Crystal record: HgVAl4Se8 (F-43m)

HgVAl4Se8 was built from HgFeAl4S8 (F-43m; itself made from FeCr2S4 by substitution) by replacing S by Se, then replacing Fe by V.

How was it computed?
The geometry is from PBEsol (VASP, 500 eV cutoff) under symmetry constraints. Values from the machine-learned potential PET-OMat-S follow a separate relaxation.

Computing times, on virtual CPUs of a shared server
Method | k-points | One run
PBEsol (VASP) | 5×5×5 | 2.5 min on 2 CPUs
PET-OMat-S | n/a | under 1 s on 1 CPU
One run is the wall time to compute the 14-atom cell from scratch, at fixed geometry with those k-points, plus any analysis of its bands, orbitals and charges, which differs between methods.

The density of states is a broadened average over interpolated bands, and can be 20% or more from the value at the Fermi level itself. Bulk HgVAl4Se8 was computed with parallel spins. At its relaxed geometry under PBEsol, one antiparallel start ends about 75 meV per magnetic atom higher, and no other order was tried.

Where are the atoms?
data_HgVAl4Se8
_symmetry_space_group_name_H-M 'F-43m'
_symmetry_Int_Tables_number 216
_cell_length_a 10.736
_cell_length_b 10.736
_cell_length_c 10.736
_cell_angle_alpha 90
_cell_angle_beta 90
_cell_angle_gamma 90
loop_
_atom_site_label
_atom_site_fract_x
_atom_site_fract_y
_atom_site_fract_z
Al1 0.1254 0.1254 0.1254
Se1 0.1109 0.1109 0.8891
Se2 0.1337 0.1337 0.3663
V1 0 0 0.5
Hg1 0.25 0.25 0.75

What is known of its stability?
At 0 K, PET-OMat-S finds no imaginary vibration at the zone centre.

What does the calculation predict?
Property | PBEsol | PET-OMat-S
Formation energy (eV/atom) | −0.642 | −0.640
Spin moment per atom (μB) | 0.21 | n/a
Volume per atom (Å³) | 22.10 | 22.98
Bulk modulus (GPa) | n/a | 64
Density of states within 0.4 eV of E_F (states/eV per atom) | 0.25 | n/a

It has no band gap in PBEsol, and the states at the Fermi level are mainly V d.